Relaxed structures: BeHg2Te3

In BeHg2Te3, one Hg atom in 12 was replaced by Ag, Cd or Bi. All runs used one cell of 36 atoms, in which the atoms and the lattice relaxed.

BeHg2Te3 (Cm), relaxed in r2SCAN:
{"group": "Cm", "cell": {"a": 7.644, "b": 13.199, "c": 7.232, "beta": 90.01}, "sites": [["Be", "2a", 0.1547, 0.5, 0.9925], ["Be", "2a", 0.3453, 0, 0.4926], ["Hg", "4b", 0.1704, 0.1586, 0.9997], ["Hg", "4b", 0.3296, 0.3414, 0.4997], ["Te", "2a", 0.1312, 0.5, 0.3371], ["Te", "2a", 0.3688, 0, 0.8372], ["Te", "4b", 0.1861, 0.1505, 0.3907], ["Te", "4b", 0.3138, 0.3495, 0.8906]]}

BeHg2Te3 (Cm), relaxed in PBEsol:
{"group": "Cm", "cell": {"a": 7.569, "b": 13.066, "c": 7.159, "beta": 90.01}, "sites": [["Be", "2a", 0.1542, 0.5, 0.9935], ["Be", "2a", 0.3459, 0, 0.4936], ["Hg", "4b", 0.1706, 0.1591, 0.9992], ["Hg", "4b", 0.3294, 0.3409, 0.4992], ["Te", "2a", 0.1311, 0.5, 0.3372], ["Te", "2a", 0.3689, 0, 0.8374], ["Te", "4b", 0.1861, 0.1503, 0.3906], ["Te", "4b", 0.3139, 0.3497, 0.8905]]}

Ag substituting for Hg in BeHg2Te3 (Cm), 1 in 12, relaxed in r2SCAN:
36
Lattice="-6.5658 -3.8187 7.2216 6.5677 -3.8221 7.2215 -0.002 7.6288 7.2153" pbc="T T T"
Hg -2.164 -1.324 3.607
Hg 2.085 -1.309 3.62
Be 0 2.631 3.56
Te -0.013 2.801 6.05
Te -1.97 -1.407 6.427
Te 1.998 -1.431 6.439
Be 0.002 -2.651 7.153
Hg 4.517 -2.588 7.203
Hg -4.462 -2.529 7.214
Hg -2.17 1.32 7.2
Hg 2.073 1.292 7.239
Be -0.002 4.993 7.159
Te -0.016 4.829 9.65
Te 0 -2.826 9.652
Te -4.583 -2.406 10.043
Te 4.588 -2.41 10.035
Te -1.983 1.419 10.033
Te 1.977 1.408 10.051
Be 0.016 -5.016 10.787
Hg -2.072 -1.299 10.839
Hg -4.478 2.579 10.829
Be -0.01 2.653 10.784
Hg 2.086 -1.329 10.877
Hg 4.503 2.506 10.864
Te 0.009 -4.837 13.271
Te 0.054 2.811 13.251
Te -4.573 2.382 13.648
Te -1.977 -1.424 13.66
Te 1.941 -1.357 13.675
Te 4.556 2.342 13.662
Be 0.012 -2.652 14.388
Hg -2.015 1.322 14.411
Ag 2.078 1.317 14.401
Te 0.016 -2.825 16.879
Te -1.975 1.399 17.246
Te 1.952 1.412 17.167

Ag substituting for Hg in BeHg2Te3 (Cm), 1 in 12, relaxed in PBEsol:
36
Lattice="-6.498 -3.7799 7.1478 6.4998 -3.7836 7.1474 -0.0023 7.5516 7.1413" pbc="T T T"
Be 0 2.608 3.53
Hg -2.141 -1.31 3.565
Hg 2.072 -1.3 3.579
Te -0.013 2.773 5.989
Te -1.946 -1.396 6.359
Te 1.974 -1.417 6.373
Be 0.003 -2.63 7.089
Hg 4.463 -2.559 7.125
Hg -4.412 -2.5 7.14
Hg -2.147 1.303 7.124
Be -0.007 4.94 7.092
Hg 2.062 1.281 7.159
Te 0.001 -2.799 9.555
Te -0.015 4.778 9.552
Te -4.539 -2.383 9.941
Te 4.543 -2.386 9.931
Te -1.96 1.404 9.93
Te 1.955 1.394 9.948
Be 0.019 -4.961 10.683
Hg -2.058 -1.287 10.724
Hg -4.428 2.551 10.711
Be -0.009 2.628 10.681
Hg 2.069 -1.314 10.762
Hg 4.45 2.48 10.753
Te 0.009 -4.786 13.136
Te 0.063 2.776 13.122
Te -1.951 -1.406 13.52
Te 1.921 -1.333 13.538
Te 4.496 2.312 13.528
Te -4.534 2.361 13.505
Be 0.014 -2.626 14.247
Hg -2.011 1.314 14.259
Ag 2.056 1.3 14.252
Te 0.014 -2.796 16.707
Te 1.93 1.399 16.976
Te -1.949 1.384 17.068

Cd substituting for Hg in BeHg2Te3 (Cm), 1 in 12, relaxed in r2SCAN:
36
Lattice="-6.6014 -3.8212 7.2309 6.6011 -3.8232 7.2297 -0.0018 7.6446 7.2304" pbc="T T T"
Hg -2.099 -1.31 3.613
Hg 2.09 -1.3 3.614
Be -0.003 2.639 3.562
Te 0 2.821 6.054
Te -1.991 -1.421 6.44
Te 1.983 -1.423 6.441
Be -0.006 -2.64 7.177
Hg -4.51 -2.521 7.228
Hg 4.503 -2.517 7.231
Hg -2.093 1.302 7.227
Hg 2.092 1.303 7.225
Be 0.005 5.008 7.174
Te -0.004 -2.818 9.671
Te -0.001 4.826 9.667
Te -4.616 -2.397 10.056
Te 4.611 -2.403 10.058
Te -1.99 1.425 10.055
Te 1.983 1.422 10.054
Be 0 -5.006 10.794
Hg -2.096 -1.298 10.846
Hg 2.092 -1.306 10.846
Hg -4.51 2.525 10.843
Hg 4.504 2.519 10.838
Be -0.003 2.642 10.794
Te -0.004 -4.83 13.286
Te 0.01 2.817 13.286
Te -1.987 -1.425 13.672
Te 1.985 -1.419 13.675
Te -4.606 2.399 13.669
Te 4.616 2.398 13.67
Be 0.001 -2.644 14.406
Cd 2.111 1.304 14.445
Hg -2.087 1.301 14.46
Te -0.002 -2.82 16.899
Te -1.992 1.425 17.288
Te 1.98 1.424 17.268

Cd substituting for Hg in BeHg2Te3 (Cm), 1 in 12, relaxed in PBEsol:
36
Lattice="-6.5346 -3.7844 7.1578 6.5348 -3.7863 7.157 -0.0015 7.5699 7.157" pbc="T T T"
Be -0.002 2.618 3.533
Hg -2.083 -1.297 3.571
Hg 2.077 -1.29 3.574
Te 0.001 2.794 5.993
Te -1.967 -1.406 6.373
Te 1.96 -1.409 6.375
Be -0.005 -2.618 7.112
Hg 2.079 1.291 7.148
Be 0.006 4.956 7.108
Hg -4.456 -2.495 7.151
Hg 4.45 -2.495 7.154
Hg -2.078 1.292 7.15
Te -0.003 -2.792 9.574
Te 0 4.778 9.57
Te -4.572 -2.375 9.953
Te 4.568 -2.379 9.956
Te -1.966 1.41 9.952
Te 1.961 1.407 9.951
Be 0.001 -4.954 10.693
Hg -2.082 -1.288 10.731
Hg 2.078 -1.293 10.734
Hg -4.457 2.498 10.728
Hg 4.452 2.493 10.728
Be -0.003 2.62 10.691
Te -0.004 -4.784 13.154
Te 0.01 2.791 13.152
Te -1.963 -1.411 13.532
Te 1.962 -1.405 13.537
Te -4.562 2.376 13.529
Te 4.571 2.372 13.533
Be 0.001 -2.624 14.268
Hg -2.072 1.289 14.31
Cd 2.09 1.292 14.298
Te -0.003 -2.793 16.73
Te -1.967 1.409 17.113
Te 1.958 1.409 17.095

Bi substituting for Hg in BeHg2Te3 (Cm), 1 in 12, relaxed in r2SCAN:
36
Lattice="-6.6691 -3.8739 7.2329 6.6558 -3.8684 7.2236 -0.0017 7.7406 7.2274" pbc="T T T"
Hg -2.034 -1.274 3.602
Hg 2.097 -1.275 3.616
Be -0.003 2.681 3.564
Te 0.025 2.883 6.06
Te -2.036 -1.453 6.441
Te 1.957 -1.426 6.458
Hg -4.58 -2.564 7.232
Be -0.052 -2.64 7.188
Hg 4.494 -2.477 7.24
Hg -1.991 1.261 7.212
Hg 2.115 1.32 7.244
Be 0.055 5.073 7.177
Te -0.048 -2.865 9.675
Te 0.014 4.891 9.662
Te -1.999 1.435 10.044
Te -4.675 -2.411 10.07
Te 4.648 -2.406 10.072
Te 1.97 1.464 10.108
Hg 2.078 -1.307 10.738
Hg 4.526 2.599 10.72
Be -0.034 -5.058 10.785
Hg -2.14 -1.306 10.847
Be -0.047 2.708 10.782
Hg -4.542 2.44 10.85
Te -0.157 2.955 13.242
Te -0.036 -4.902 13.286
Te 2.015 -1.665 13.611
Te 4.807 2.53 13.608
Te -2.009 -1.46 13.688
Te -4.64 2.426 13.688
Be -0.038 -2.727 14.413
Bi 2.199 1.22 14.419
Hg -2.131 1.273 14.463
Te -0.029 -2.874 16.898
Te -2.037 1.487 17.291
Te 2.003 1.419 17.418

Bi substituting for Hg in BeHg2Te3 (Cm), 1 in 12, relaxed in PBEsol:
36
Lattice="-6.6024 -3.8362 7.1567 6.5862 -3.8297 7.1452 -0.0023 7.6626 7.1492" pbc="T T T"
Be -0.002 2.655 3.534
Hg -2.033 -1.27 3.555
Hg 2.084 -1.264 3.576
Te 0.025 2.845 5.999
Te -2.01 -1.436 6.369
Te 1.94 -1.41 6.391
Be -0.045 -2.61 7.123
Hg -4.515 -2.538 7.149
Hg -1.996 1.259 7.136
Be 0.056 5.01 7.107
Hg 4.448 -2.462 7.151
Hg 2.098 1.307 7.174
Te -0.05 -2.832 9.577
Te 0.015 4.844 9.561
Te -1.979 1.417 9.941
Te -4.631 -2.39 9.96
Te 4.604 -2.385 9.958
Te 1.95 1.445 10.007
Hg 2.069 -1.302 10.626
Hg 4.479 2.567 10.61
Be -0.033 -5.004 10.673
Hg -2.131 -1.297 10.731
Hg -4.49 2.433 10.721
Be -0.045 2.683 10.668
Te -0.031 -4.857 13.145
Te -0.173 2.934 13.1
Te 1.984 -1.659 13.461
Te -1.993 -1.446 13.545
Te -4.601 2.402 13.536
Te 4.769 2.503 13.456
Bi 2.159 1.218 14.23
Be -0.048 -2.706 14.268
Hg -2.122 1.263 14.307
Te -0.029 -2.847 16.721
Te -2.017 1.466 17.108
Te 1.978 1.407 17.227
